Monoclinic SrGa2As2 from first principles

SrGa2As2 was built from BaGa2As2 (P21/c) by replacing Ba by Sr.

How was it computed?
We optimised the atoms and lattice with plane-wave PBEsol in VASP, keeping the symmetry. We then ran the hybrid PBE0@PBE (GPAW) on the result. For comparison we relaxed it with the machine-learned potential PET-OMat-S.

Computing times, on virtual CPUs of a shared server
Method | k-points | One run
PBEsol (VASP) | 3×2×3 | not given
GLLB-SC (GPAW) | 3×2×3 | 3 min on 2 CPUs
PBE0@PBE (GPAW) | 2×1×2 | 69 s on 4 CPUs
PET-OMat-S | n/a | under 1 s on 1 CPU
One run is the wall time to compute the 20-atom cell from scratch, at fixed geometry with those k-points, plus any analysis of its bands, orbitals and charges, which differs between methods.

The PBE0@PBE k-mesh misses a band edge, which was reached by a step of 0.25 eV along the PBEsol bands. In PBEsol, the conduction edge lies off the points of symmetry and was only roughly located, which at times puts the electron mass 10% or more off. In PBEsol, the valence edge lies off the points of symmetry and was only roughly located, which at times puts the hole mass 10% or more off.

Where are the atoms?
data_SrGa2As2
_symmetry_space_group_name_H-M 'P21/c'
_symmetry_Int_Tables_number 14
_cell_length_a 7.242
_cell_length_b 9.72
_cell_length_c 7.454
_cell_angle_alpha 90
_cell_angle_beta 115.98
_cell_angle_gamma 90
loop_
_atom_site_label
_atom_site_fract_x
_atom_site_fract_y
_atom_site_fract_z
Ga1 0.0685 0.4879 0.2416
Ga2 0.0561 0.7896 0.1349
As1 0.7173 0.1813 0.0349
As2 0.2287 0.3897 0.0322
Sr1 0.415 0.103 0.2168

What does the calculation predict?
Property | Method and value
Band gap (eV) | PBEsol gives 0.94, PBE0@PBE gives 2.18
Formation energy (eV/atom) | PBEsol gives −0.610, PET-OMat-S gives −0.604
Volume per atom (Å³) | PBEsol gives 23.58, PET-OMat-S gives 25.05
Bulk modulus (GPa) | PET-OMat-S gives 40
Harmonic-mean electron mass (m_e) | PBEsol gives 0.313
Harmonic-mean hole mass (m_e) | PBEsol gives 0.54

In PBEsol the gap is indirect; the valence edge is mainly As p and Ga p.

What is known of its stability?
At 0 K, PET-OMat-S finds no imaginary vibration in a supercell of 80 atoms.